Relaxed structures: LaAuSb

In LaAuSb, one Sb atom in 12 was replaced by Cd or Sn. All runs used one cell of 36 atoms, in which the atoms and the lattice relaxed.

Cd substituting for Sb in LaAuSb (P63/mmc), 1 in 12, relaxed in r2SCAN:
{"group": "P31m", "cell": {"a": 8.128, "c": 17.029}, "sites": [["Au", "1a", 0, 0, 0.1653], ["Au", "1a", 0, 0, 0.3469], ["Au", "2b", "1/3", "2/3", 0.1634], ["Au", "2b", "1/3", "2/3", 0.3396], ["Au", "3c", 0, 0.326, 0.6506], ["Au", "3c", 0, 0.3318, 0.8337], ["Cd", "1a", 0, 0, 0.6196], ["La", "3c", 0, 0.6595, 0.5032], ["La", "3c", 0, 0.6641, 0.7479], ["La", "3c", 0, 0.666, 0.9994], ["La", "3c", 0, 0.6677, 0.2509], ["Sb", "1a", 0, 0, 0.8897], ["Sb", "2b", "1/3", "2/3", 0.614], ["Sb", "2b", "1/3", "2/3", 0.8884], ["Sb", "3c", 0, 0.3328, 0.1119], ["Sb", "3c", 0, 0.3336, 0.3917]]}

Cd substituting for Sb in LaAuSb (P63/mmc), 1 in 12, relaxed in PBEsol:
{"group": "P31m", "cell": {"a": 8.063, "c": 16.511}, "sites": [["Au", "1a", 0, 0, 0.6519], ["Au", "1a", 0, 0, 0.8391], ["Au", "2b", "1/3", "2/3", 0.6585], ["Au", "2b", "1/3", "2/3", 0.8405], ["Au", "3c", 0, 0.3285, 0.3487], ["Au", "3c", 0, 0.3325, 0.1619], ["Cd", "1a", 0, 0, 0.3801], ["La", "3c", 0, 0.6597, 0.4978], ["La", "3c", 0, 0.6645, 0.2523], ["La", "3c", 0, 0.6664, 0.0002], ["La", "3c", 0, 0.6677, 0.7494], ["Sb", "1a", 0, 0, 0.1114], ["Sb", "2b", "1/3", "2/3", 0.112], ["Sb", "2b", "1/3", "2/3", 0.3865], ["Sb", "3c", 0, 0.3331, 0.8875], ["Sb", "3c", 0, 0.3338, 0.6097]]}

Cd substituting for Sb in LaAuSb (P63/mmc), 1 in 12, relaxed in HSE06:
{"group": "P31m", "cell": {"a": 8.107, "c": 16.943}, "sites": [["Au", "1a", 0, 0, 0.1626], ["Au", "1a", 0, 0, 0.3446], ["Au", "2b", "1/3", "2/3", 0.162], ["Au", "2b", "1/3", "2/3", 0.3408], ["Au", "3c", 0, 0.3288, 0.6509], ["Au", "3c", 0, 0.3331, 0.8367], ["Cd", "1a", 0, 0, 0.6205], ["La", "3c", 0, 0.658, 0.5034], ["La", "3c", 0, 0.6651, 0.7475], ["La", "3c", 0, 0.6669, 0.999], ["La", "3c", 0, 0.6674, 0.2511], ["Sb", "1a", 0, 0, 0.888], ["Sb", "2b", "1/3", "2/3", 0.6146], ["Sb", "2b", "1/3", "2/3", 0.8879], ["Sb", "3c", 0, 0.3329, 0.391], ["Sb", "3c", 0, 0.3333, 0.1117]]}

Sn substituting for Sb in LaAuSb (P63/mmc), 1 in 12, relaxed in r2SCAN:
{"group": "P31m", "cell": {"a": 8.097, "c": 17.191}, "sites": [["Au", "1a", 0, 0, 0.6619], ["Au", "1a", 0, 0, 0.8374], ["Au", "2b", "1/3", "2/3", 0.6609], ["Au", "2b", "1/3", "2/3", 0.8369], ["Au", "3c", 0, 0.6677, 0.1633], ["Au", "3c", 0, 0.6745, 0.3436], ["La", "3c", 0, 0.3324, 0.4984], ["La", "3c", 0, 0.3334, 0.7496], ["La", "3c", 0, 0.3334, 0.9997], ["La", "3c", 0, 0.3345, 0.2499], ["Sb", "1a", 0, 0, 0.1103], ["Sb", "2b", "1/3", "2/3", 0.1109], ["Sb", "2b", "1/3", "2/3", 0.3858], ["Sb", "3c", 0, 0.6664, 0.6106], ["Sb", "3c", 0, 0.6667, 0.8886], ["Sn", "1a", 0, 0, 0.3904]]}

Sn substituting for Sb in LaAuSb (P63/mmc), 1 in 12, relaxed in PBEsol:
{"group": "P31m", "cell": {"a": 8.033, "c": 16.683}, "sites": [["Au", "1a", 0, 0, 0.1593], ["Au", "1a", 0, 0, 0.3409], ["Au", "2b", "1/3", "2/3", 0.16], ["Au", "2b", "1/3", "2/3", 0.3414], ["Au", "3c", 0, 0.3274, 0.6556], ["Au", "3c", 0, 0.3325, 0.8402], ["La", "3c", 0, 0.6657, 0.7498], ["La", "3c", 0, 0.6665, 0.0002], ["La", "3c", 0, 0.6665, 0.5012], ["La", "3c", 0, 0.6669, 0.2503], ["Sb", "1a", 0, 0, 0.889], ["Sb", "2b", "1/3", "2/3", 0.6142], ["Sb", "2b", "1/3", "2/3", 0.8884], ["Sb", "3c", 0, 0.3334, 0.112], ["Sb", "3c", 0, 0.3334, 0.3886], ["Sn", "1a", 0, 0, 0.6093]]}
